BaBiCuS3 (Cmcm)

BaBiCuS3 was built from BaYCuTe3 (Cmcm) by replacing Y by Bi, then replacing Te by S.

Method
Structure relaxed by r2SCAN in the program VASP. Also run on that structure: the hybrid HSE06 (VASP). Relaxed separately: PBEsol (VASP) and the machine-learned potential MACE-MPA-0.

Computing times, on virtual CPUs of a shared AMD EPYC server
Method | k-points | One run
r2SCAN (VASP) | 6×6×2 | not given
r2SCAN (GPAW) | 6×6×2 | 22 min on 8 CPUs
PBEsol (VASP) | 6×6×2 | not given
B1WC (VASP) | 4×4×1 | not given
HSE06 (VASP) | 4×4×1 | not given
MACE-MPA-0 | n/a | under 1 s on 1 CPU
One run is the wall time to compute the 12-atom cell from scratch, at fixed geometry with those k-points, plus any analysis of its bands, orbitals and charges, which differs between methods.

Spin-orbit coupling is left out of the properties listed below, though the crystal holds Bi. The formation energy's elemental references include the S8 molecule.

Structure
The crystal is orthorhombic (Cmcm). Its primitive cell in fractional coordinates:
a, b, c = 7.044, 7.044, 10.508 Å; α, β, γ = 90°, 90°, 146.31°
Cu 0.4666 0.5334 0.25
Cu 0.5334 0.4666 0.75
Bi 0 0 0
Bi 0 0 0.5
S 0.0666 0.9334 0.25
S 0.9334 0.0666 0.75
S 0.6359 0.3641 0.5669
S 0.3641 0.6359 0.4331
S 0.3641 0.6359 0.0669
S 0.6359 0.3641 0.9331
Ba 0.745 0.255 0.25
Ba 0.255 0.745 0.75

Ba has 6 S at 3.15 to 3.23 Å.

Properties
Method | Band gap (eV) | Formation energy (eV/atom) | Volume per atom (Å³)
r2SCAN | 1.78 | −1.098 | 24.10
HSE06 | 2.34 | n/a | n/a
PBEsol | 1.59 | −0.985 | 23.16
MACE-MPA-0 | n/a | −0.926 | 25.07

In r2SCAN the gap is nearly direct; the valence edge is mainly Cu d and S p.

Stability
At 0 K, MACE-MPA-0 finds almost no stiffness against one strain.